Computed properties of BaZnMgTe3 (Cmcm)

BaZnMgTe3 was derived from BaCaMgTe3 (Cmcm) by replacing Ca by Zn.

How was it computed?
The geometry is from r2SCAN (our DFT code, 500 eV cutoff) under symmetry constraints. Single-point runs followed with the hybrid HSE06 (our DFT code). Values from PBEsol (our DFT code) follow a separate relaxation.

Computing times, on virtual CPUs of a shared AMD EPYC server
Method | k-points | One run
r2SCAN (our DFT code) | 6×6×2 | 96 s on 1 CPU
PBEsol (our DFT code) | 6×6×2 | 48 s on 1 CPU
r2SCAN+D3(BJ)-ATM (our DFT code) | 6×6×2 | 50 s on 1 CPU
DD-PBE0 (VASP) | 3×3×1 | not given
HSE06 (our DFT code) | 3×3×1 | 43 s on 1 CPU
One run is the wall time to compute the 12-atom cell from scratch, at fixed geometry with those k-points, plus any analysis of its bands, orbitals and charges, which differs between methods. One run of DD-PBE0 (VASP) leaves out the run for its permittivity.

A machine-learned potential finds that this structure, once disturbed, distorts and gains at least 78 meV per atom. Spin-orbit coupling is left out of the properties listed below, though the crystal holds Te.

Where are the atoms?
The crystal is orthorhombic (Cmcm). Its primitive cell in POSCAR format:
BaZnMgTe3
1.0
-7.6058 0 2.2501
7.6058 0 2.2501
0 10.965 0
Mg Zn Te Ba
2 2 6 2
Direct
0.4731 0.5269 0.25
0.5269 0.4731 0.75
0 0 0
0 0 0.5
0.0755 0.9245 0.25
0.9245 0.0755 0.75
0.6304 0.3696 0.547
0.3696 0.6304 0.453
0.3696 0.6304 0.047
0.6304 0.3696 0.953
0.7558 0.2442 0.25
0.2442 0.7558 0.75

Zn has 6 Te at 2.97 to 3.04 Å.

What does the calculation predict?
Band gap (eV): r2SCAN gives 0.77, HSE06 gives 1.09, PBEsol gives 0.24
Formation energy (eV/atom): r2SCAN gives −1.048, PBEsol gives −0.854
Volume per atom (Å³): r2SCAN gives 31.28, PBEsol gives 29.63
Harmonic-mean electron mass (m_e): r2SCAN gives 0.218
Harmonic-mean hole mass (m_e): r2SCAN gives 0.38
Highest TO phonon at Γ (cm⁻¹): r2SCAN gives 289, PBEsol gives 285

In r2SCAN the gap is direct; the valence edge is mainly Te p.

What is known of its stability?
At 0 K, r2SCAN finds it unstable, with imaginary vibration at the zone centre (down to 57i cm⁻¹).